CaCoNiP2 (I-4m2)

This crystal was built from CaCoNiAs2 (I-4m2; itself made from SrNi2As2 by substitution) by replacing As by P.

Structure relaxed by PBEsol in the program VASP. Also run on that structure: r2SCAN (VASP). Relaxed separately: the machine-learned potential MACE-MPA-0.

Computing times, on virtual CPUs of a shared server
Method | k-points | One run
PBEsol (VASP) | 9×9×9 | 2.5 min on 1 CPU
r2SCAN (VASP) | 9×9×9 | 8.1 min on 2 CPUs
MACE-MPA-0 | n/a | under 1 s on 1 CPU
One run is the wall time to compute the 5-atom cell from scratch, at fixed geometry with those k-points, plus any analysis of its bands, orbitals and charges, which differs between methods.

The density of states is a broadened average over interpolated bands, and can be 20% or more from the value at the Fermi level itself. The formation energy's elemental references include orthorhombic P. Bulk CaCoNiP2 was computed with parallel spins. At its relaxed geometry under PBEsol, the lower of two antiparallel starts ends within 15 meV per magnetic atom, so the true order is left open.

Property | PBEsol | MACE-MPA-0 | r2SCAN
Formation energy (eV/atom) | −0.917 | −0.835 | n/a
Spin moment per atom (μB) | 0.13 | n/a | 0.31
Volume per atom (Å³) | 13.69 | 14.13 | n/a
Bulk modulus (GPa) | n/a | 99 | n/a
Density of states at E_F (states/eV per atom) | 0.72 | n/a | 0.37

It has no band gap in PBEsol, and the states at the Fermi level are mainly Co d and Ni d.

At 0 K, MACE-MPA-0 finds no imaginary vibration in a supercell of 40 atoms.

The crystal is tetragonal (I-4m2). Its primitive cell in POSCAR format:
CaCoNiP2
1.0
0 -3.8304 0
-3.8304 0 0
1.9152 -1.9152 -4.6645
Ca Co Ni P
1 1 1 2
Direct
0 0 0
0.25 0.25 0.5
0.75 0.75 0.5
0.6258 0.3742 0.7484
0.3742 0.6258 0.2516